Crystal record: BaCaAg4 (Pmmm)

This crystal was modelled from BaZn2 (C2/c) by replacing Zn by Ag, then making a 1 + 1 superlattice of Ba and Ca (10-10) planes.

Method
Structure relaxed by r2SCAN in the program VASP. Also run on that structure: the hybrid HSE06 (VASP). Relaxed separately: PBEsol (VASP) and the machine-learned potential SevenNet-0.

Computing times, on virtual CPUs of a shared Intel Xeon server
Method | k-points | One run
r2SCAN (VASP) | 9×8×5 | 2.8 min on 4 CPUs
PBEsol (VASP) | 9×8×5 | 2.6 min on 2 CPUs
v2-sregTM (VASP) | 9×8×5 | 4.5 min on 2 CPUs
MS2 (VASP) | 9×8×5 | 11 min on 2 CPUs
HSE06 (VASP) | 8×8×6 | 72 min on 16 CPUs
SevenNet-0 | n/a | under 1 s on 1 CPU
One run is the wall time to compute the 6-atom cell from scratch, at fixed geometry with those k-points, plus any analysis of its bands, orbitals and charges, which differs between methods. HSE06 (VASP) takes its exact exchange from every second k-point along each axis.

A machine-learned potential finds that this structure, once disturbed, distorts and gains at least 20 meV per atom. Optical values are for the mean permittivity over polarisations, from direct transitions, broadened by 0.1 eV or more, and lack excitons, local fields and phonons. They have a k-mesh of their own (14×14×8), which can leave them a few per cent off. Free electrons have Gaussian fillings of 0.2 eV here, and an assumed damping of 0.1 eV. In tests on known metals, the reflectance of orange or red light was typically 5 points off, but up to 30 in coloured ones such as copper and gold. In tests on known crystals, the index and extinction at 193 nm were typically 0.1 off, and at times 0.6. HSE06 tends to make a metal's bands too wide and its moments too large, so a GGA is often nearer to measurement. The density of states is a broadened average over interpolated bands, and can be 20% or more from the value at the Fermi level itself.

Properties
Property | Method and value
Formation energy (eV/atom) | r2SCAN gives −0.239, PBEsol gives −0.209, SevenNet-0 gives −0.282
Volume per atom (Å³) | r2SCAN gives 26.75, PBEsol gives 25.40, SevenNet-0 gives 27.31
Reflectance at 589 nm (%) | r2SCAN gives 64.3, PBEsol gives 64.4
Refractive index at 589 nm | r2SCAN gives 1.55, PBEsol gives 1.51
Extinction coefficient at 193 nm | r2SCAN gives 1.37, PBEsol gives 1.33
Bulk modulus (GPa) | SevenNet-0 gives 40
Density of states within 0.4 eV of E_F (states/eV per atom) | r2SCAN gives 0.39, HSE06 gives 0.32, PBEsol gives 0.41

It has no band gap in r2SCAN. It has none in HSE06 either. PBEsol+D3(BJ) in the program GPAW disagrees on the volume per atom, giving 23.33 Å³.

Stability
At 0 K, SevenNet-0 finds it unstable, with imaginary vibration in a supercell of 24 atoms (down to 25i cm⁻¹).

Structure
The crystal is orthorhombic (Pmmm). Its primitive cell in POSCAR format:
BaCaAg4
1.0
0 -4.0556 0
-4.7863 0 0
0 0 -8.2688
Ag Ca Ba
4 1 1
Direct
0.5 0.5 0.675
0.5 0 0.161
0.5 0 0.839
0.5 0.5 0.325
0 0.5 0
0 0 0.5